Crystal record: VCu2 (I4/mmm)

The starting structure is a calculated one from the Alexandria database (agm001907076).

Method
We optimised the atoms and lattice with plane-wave r2SCAN in our DFT code, keeping the symmetry. We then ran the hybrid HSE06 (our DFT code) on the result. For comparison we relaxed it with PBEsol (our DFT code) and the machine-learned potential PET-OMat-S.

Computing times, on virtual CPUs of a shared AMD EPYC server
Method | k-points | One run
r2SCAN (our DFT code) | 13×13×13 | 31 s on 1 CPU
r2SCAN (VASP) | 13×13×13 | not given
PBEsol (our DFT code) | 13×13×13 | 20 s on 1 CPU
MS-PBEl (VASP) | 13×13×13 | not given
r2SCAN+D3(BJ)-ATM (our DFT code) | 13×13×13 | 27 s on 1 CPU
HSE06 (our DFT code) | 12×12×12 | 26 s on 6 CPUs
HISS (our DFT code) | 12×12×12 | 27 s on 6 CPUs
PET-OMat-S | n/a | under 1 s on 1 CPU
One run is the wall time to compute the 3-atom cell from scratch, at fixed geometry with those k-points, plus any analysis of its bands, orbitals and charges, which differs between methods.

The Fermi velocity is from interpolated bands, which at times puts it 10 to 20% too low. HSE06 tends to make a metal's bands too wide and its moments too large, so a GGA is often nearer to measurement. The density of states is a broadened average over interpolated bands, and can be 20% or more from the value at the Fermi level itself.

Structure
data_VCu2
_symmetry_space_group_name_H-M 'I4/mmm'
_symmetry_Int_Tables_number 139
_cell_length_a 2.518
_cell_length_b 2.518
_cell_length_c 11.373
_cell_angle_alpha 90
_cell_angle_beta 90
_cell_angle_gamma 90
loop_
_atom_site_label
_atom_site_fract_x
_atom_site_fract_y
_atom_site_fract_z
V1 0 0 0
Cu1 0 0 0.3296

Properties
Property | Method and value
Formation energy (eV/atom) | r2SCAN gives 0.088, PBEsol gives 0.080, PET-OMat-S gives 0.091
Volume per atom (Å³) | r2SCAN gives 12.02, PBEsol gives 11.83, PET-OMat-S gives 12.32
Bulk modulus (GPa) | PBEsol gives 181, PET-OMat-S gives 155
Density of states at E_F (states/eV per atom) | r2SCAN gives 0.80, HSE06 gives 0.62, PBEsol gives 0.83
Shear modulus (GPa) | PBEsol gives 62, PET-OMat-S gives 48
Debye temperature from elasticity (K) | PBEsol gives 401, PET-OMat-S gives 355
Highest phonon at Γ (cm⁻¹) | PBEsol gives 257, PET-OMat-S gives 256
Mean Fermi velocity (10⁵ m/s) | r2SCAN gives 4.2, HSE06 gives 5.3, PBEsol gives 4.1

It has no band gap in r2SCAN. It has none in HSE06 or HISS either.

Stability
At 0 K, PBEsol finds no imaginary vibration at the zone centre. In r2SCAN it is unstable against its elements.